LiScO2 (P63/mmc)

LiScO2 was built from CuGaO2 (P63/mmc) by replacing Cu by Li, then replacing Ga by Sc.

Method
The geometry is from LDA (VASP, 520 eV cutoff) under symmetry constraints. Single-point runs followed with the hybrid HSE06 (our DFT code). Values from the machine-learned potential MACE-MPA-0 and r2SCAN (our DFT code) follow a separate relaxation.

Computing times, on virtual CPUs of a shared Intel Xeon (Granite Rapids) server
Method | k-points | One run
LDA (VASP) | 10×10×2 | not given
r2SCAN (our DFT code) | 10×10×2 | 12 s on 1 CPU
HSE06 (our DFT code) | 6×6×1 | 20 s on 1 CPU
MACE-MPA-0 | n/a | under 1 s on 1 CPU
One run is the wall time to compute the 8-atom cell from scratch, at fixed geometry with those k-points, plus any analysis of its bands, orbitals and charges, which differs between methods.

A machine-learned potential finds that this structure, once disturbed, distorts and gains at least 116 meV per atom.

Structure
Hexagonal, P63/mmc (No. 194), with a = 3.154 Å, c = 11.166 Å
O 4f (1/3, 2/3, 0.0937)
Li 2c (1/3, 2/3, 1/4)
Sc 2a (0, 0, 0)

Sc has 6 O at 2.10 Å.

Stability
At 0 K, LDA finds it unstable, with imaginary vibration at the zone centre (down to 134i cm⁻¹).

Properties
Property | LDA | HSE06 | MACE-MPA-0 | r2SCAN
Band gap (eV) | 3.84 | 5.45 | n/a | 4.34
Formation energy (eV/atom) | −3.185 | n/a | −2.979 | −3.079
Volume per atom (Å³) | 12.03 | n/a | 12.82 | 12.47
Harmonic-mean electron mass (m_e) | 0.583 | n/a | n/a | 0.598
Harmonic-mean hole mass (m_e) | 1.10 | n/a | n/a | 1.18
Mean electronic permittivity | 3.79 | n/a | n/a | n/a
Highest TO phonon at Γ (cm⁻¹) | 955 | n/a | 893 | 933

In LDA the gap is direct; the valence edge is mainly O p.

Experiment
A sample of this composition has been made, with a cell that fits I41/amd (Zhao et al., 2015).